Computed properties of RbNiSbF6 (P3)

The starting structure is a calculated one from the Alexandria database (agm005097085).

HSE06: hybrid DFT (our DFT code), gave the structure
r2SCAN: meta-GGA DFT (our DFT code), relaxed for itself
CHGNet 0.3.0: machine-learned potential, relaxed for itself

Computing times, on virtual CPUs of a shared Intel Xeon server
Method | k-points | One run
HSE06 (our DFT code) | 3×3×3 | 4.1 min on 1 CPU
r2SCAN (our DFT code) | 5×5×5 | 2.3 min on 2 CPUs
r2SCAN+rVV10 (our DFT code) | 5×5×5 | 2.2 min on 1 CPU
PBEsol0 (our DFT code) | 4×4×4 | 2.7 min on 4 CPUs
CHGNet 0.3.0 | n/a | under 1 s on 1 CPU
PBEsol+DMFT (w2dynamics) | 8×8×6 | not given
One run is the wall time to compute the 9-atom cell from scratch, at fixed geometry with those k-points, plus any analysis of its bands, orbitals and charges, which differs between methods. Semilocal runs correct the energies, forces and stresses of HSE06 (our DFT code) and PBEsol0 (our DFT code) for a coarse k-mesh, and a single run's time leaves them out. DMFT's k-points and times are for primitive cells, which can have fewer atoms, and one run covers its bands and all the iterations of its loop.

Spin-orbit coupling is left out of the properties listed below, though the crystal holds Sb. The HSE06 k-mesh is coarse, which can put its gap about 0.1 eV off. Bulk RbNiSbF6 was computed with parallel spins. At its relaxed geometry under PBEsol, the lower of two antiparallel starts ends within 15 meV per magnetic atom, so the true order is left open.

data_RbNiSbF6
_symmetry_space_group_name_H-M 'P3'
_symmetry_Int_Tables_number 143
_cell_length_a 5.701
_cell_length_b 5.701
_cell_length_c 5.747
_cell_angle_alpha 90
_cell_angle_beta 90
_cell_angle_gamma 120
loop_
_atom_site_label
_atom_site_fract_x
_atom_site_fract_y
_atom_site_fract_z
F1 0.0645 0.3507 0.6212
F2 0.592 0.0269 0.2674
Ni1 0.3333 0.6667 0.4484
Rb1 0 0 0.9874
Sb1 0.6667 0.3333 0.5012

Property | Method and value
Band gap (eV) | HSE06 gives 5.25, r2SCAN gives 3.22
Formation energy (eV/atom) | HSE06 gives −2.495, r2SCAN gives −2.491
Spin moment per atom (μB) | HSE06 gives 0.22, r2SCAN gives 0.22
Volume per atom (Å³) | HSE06 gives 17.97, r2SCAN gives 17.02, CHGNet 0.3.0 gives 18.87

LDA in the program GPAW disagrees on the band gap, giving 1.10 eV. Local-orbital LDA in the program CP2K disagrees on the band gap, giving 1.17 eV. The Bethe-Salpeter method HSE06+BSE in the program VASP has no result, as its attraction between an electron and a hole came out nearly as large as the gap, or larger. Dynamical mean-field theory (PBEsol+DMFT in w2dynamics; U = 8.9 eV and J = 0.93 eV on Ni d; a static U of 12 eV on F p and 2 eV on Sb p) describes the paramagnet at 600 K. Such results depend on U and J, and a gap is typically 0.6 eV off. The paramagnet is an insulator, whose states are 6% Ni d just below the gap and 65% just above. It has a gap of about 6.5 eV and unscreened d moments of up to 1.9 μB.

At 0 K, HSE06 finds no imaginary vibration at the zone centre.